Relaxed structures: Sn8GePb7

Biaxial strain was applied to Sn8GePb7 in the (110) plane. Positive strain is tensile. The atoms and the rest of the lattice relaxed, so that the only stress is the imposed one.

Sn8GePb7 (P-4), -0.8% biaxial strain in the (110) plane, relaxed in r2SCAN (VASP):
{"group": "P2", "cell": {"a": 6.677, "b": 13.28, "c": 6.678, "beta": 90.84}, "sites": [["Ge", "1a", 0, 0, 0], ["Pb", "1b", 0, 0.7492, 0.5], ["Pb", "1c", 0.5, 0.2489, 0], ["Pb", "1d", 0.5, 0.499, 0.5], ["Pb", "2e", 0.2355, 0.1204, 0.2472], ["Pb", "2e", 0.2459, 0.8812, 0.7651], ["Sn", "1a", 0, 0.4994, 0], ["Sn", "1b", 0, 0.2525, 0.5], ["Sn", "1c", 0.5, 0.7465, 0], ["Sn", "1d", 0.5, 0.9988, 0.5], ["Sn", "2e", 0.2445, 0.3761, 0.75], ["Sn", "2e", 0.2509, 0.6252, 0.2444]]}

Sn8GePb7 (P-4), -0.8% biaxial strain in the (110) plane, relaxed in PBEsol (VASP):
{"group": "P2", "cell": {"a": 6.642, "b": 13.222, "c": 6.643, "beta": 90.85}, "sites": [["Ge", "1a", 0, 0.0001, 0], ["Pb", "1b", 0, 0.751, 0.5], ["Pb", "1c", 0.5, 0.2472, 0], ["Pb", "1d", 0.5, 0.4987, 0.5], ["Pb", "2e", 0.2341, 0.1202, 0.2492], ["Pb", "2e", 0.2476, 0.8813, 0.7673], ["Sn", "1a", 0, 0.4998, 0], ["Sn", "1b", 0, 0.254, 0.5], ["Sn", "1c", 0.5, 0.7449, 0], ["Sn", "1d", 0.5, 0.9984, 0.5], ["Sn", "2e", 0.2456, 0.3761, 0.7521], ["Sn", "2e", 0.2494, 0.6253, 0.2463]]}

Sn8GePb7 (P-4), -1.6% biaxial strain in the (110) plane, relaxed in r2SCAN (VASP):
{"group": "P2", "cell": {"a": 6.673, "b": 13.173, "c": 6.674, "beta": 91.68}, "sites": [["Ge", "1a", 0, 0, 0], ["Pb", "1b", 0, 0.7493, 0.5], ["Pb", "1c", 0.5, 0.2475, 0], ["Pb", "1d", 0.5, 0.4978, 0.5], ["Pb", "2e", 0.2357, 0.121, 0.2483], ["Pb", "2e", 0.2461, 0.882, 0.7665], ["Sn", "1a", 0, 0.4993, 0], ["Sn", "1b", 0, 0.2522, 0.5], ["Sn", "1c", 0.5, 0.7453, 0], ["Sn", "1d", 0.5, 0.9972, 0.5], ["Sn", "2e", 0.2446, 0.3767, 0.751], ["Sn", "2e", 0.2508, 0.6259, 0.2456]]}

Sn8GePb7 (P-4), -1.6% biaxial strain in the (110) plane, relaxed in PBEsol (VASP):
{"group": "P2", "cell": {"a": 6.642, "b": 13.116, "c": 6.643, "beta": 91.75}, "sites": [["Ge", "1a", 0, 0.0006, 0], ["Pb", "1b", 0, 0.751, 0.5], ["Pb", "1c", 0.5, 0.2458, 0], ["Pb", "1d", 0.5, 0.497, 0.5], ["Pb", "2e", 0.2349, 0.121, 0.2508], ["Pb", "2e", 0.2472, 0.8822, 0.7691], ["Sn", "1a", 0, 0.4998, 0], ["Sn", "1b", 0, 0.2537, 0.5], ["Sn", "1c", 0.5, 0.7436, 0], ["Sn", "1d", 0.5, 0.9963, 0.5], ["Sn", "2e", 0.2455, 0.3767, 0.7535], ["Sn", "2e", 0.2497, 0.6261, 0.2477]]}

Sn8GePb7 (P-4), -2.4% biaxial strain in the (110) plane, relaxed in r2SCAN (VASP):
{"group": "P2", "cell": {"a": 6.671, "b": 13.066, "c": 6.671, "beta": 92.53}, "sites": [["Ge", "1a", 0, 0.0002, 0], ["Pb", "1b", 0, 0.7488, 0.5], ["Pb", "1c", 0.5, 0.2465, 0], ["Pb", "1d", 0.5, 0.4961, 0.5], ["Pb", "2e", 0.2365, 0.1217, 0.2492], ["Pb", "2e", 0.2454, 0.8829, 0.7674], ["Sn", "1a", 0, 0.4995, 0], ["Sn", "1b", 0, 0.2516, 0.5], ["Sn", "1c", 0.5, 0.7446, 0], ["Sn", "1d", 0.5, 0.9955, 0.5], ["Sn", "2e", 0.2441, 0.3774, 0.7521], ["Sn", "2e", 0.2517, 0.6267, 0.2466]]}

Sn8GePb7 (P-4), -2.4% biaxial strain in the (110) plane, relaxed in PBEsol (VASP):
{"group": "P2", "cell": {"a": 6.636, "b": 13.009, "c": 6.644, "beta": 92.61}, "sites": [["Ge", "1a", 0, 0.0024, 0], ["Pb", "1b", 0, 0.7546, 0.5], ["Pb", "1c", 0.5, 0.2409, 0], ["Pb", "1d", 0.5, 0.4942, 0.5], ["Pb", "2e", 0.234, 0.1217, 0.257], ["Pb", "2e", 0.2496, 0.8832, 0.776], ["Sn", "1a", 0, 0.5011, 0], ["Sn", "1b", 0, 0.2566, 0.5], ["Sn", "1c", 0.5, 0.739, 0], ["Sn", "1d", 0.5, 0.9925, 0.5], ["Sn", "2e", 0.2476, 0.3774, 0.759], ["Sn", "2e", 0.2483, 0.627, 0.2532]]}

Sn8GePb7 (P-4), -2.4% biaxial strain in the (110) plane, other dimensions held, relaxed in r2SCAN (VASP):
{"group": "P2", "cell": {"a": 6.602, "b": 13.066, "c": 6.602, "beta": 91.39}, "sites": [["Ge", "1a", 0, 0.0005, 0], ["Pb", "1b", 0, 0.7522, 0.5], ["Pb", "1c", 0.5, 0.2451, 0], ["Pb", "1d", 0.5, 0.4975, 0.5], ["Pb", "2e", 0.2337, 0.1207, 0.251], ["Pb", "2e", 0.2481, 0.8819, 0.7696], ["Sn", "1a", 0, 0.5, 0], ["Sn", "1b", 0, 0.2545, 0.5], ["Sn", "1c", 0.5, 0.7433, 0], ["Sn", "1d", 0.5, 0.997, 0.5], ["Sn", "2e", 0.2466, 0.3764, 0.7538], ["Sn", "2e", 0.2489, 0.6259, 0.2485]]}

Sn8GePb7 (P-4), -2.4% biaxial strain in the (110) plane, other dimensions held, relaxed in PBEsol (VASP) (doubtful: this method may have relaxed the cell to another structure than the given one):
{"group": "P2", "cell": {"a": 6.567, "b": 13.009, "c": 6.567, "beta": 91.39}, "sites": [["Ge", "1a", 0, 0.0018, 0], ["Pb", "1b", 0, 0.7817, 0.5], ["Pb", "1c", 0.5, 0.2155, 0], ["Pb", "1d", 0.5, 0.4967, 0.5], ["Pb", "2e", 0.2052, 0.1211, 0.2814], ["Pb", "2e", 0.2783, 0.8816, 0.8026], ["Sn", "1a", 0, 0.5008, 0], ["Sn", "1b", 0, 0.2824, 0.5], ["Sn", "1c", 0.5, 0.7156, 0], ["Sn", "1d", 0.5, 0.9959, 0.5], ["Sn", "2e", 0.2238, 0.6276, 0.2745], ["Sn", "2e", 0.273, 0.3744, 0.7824]]}
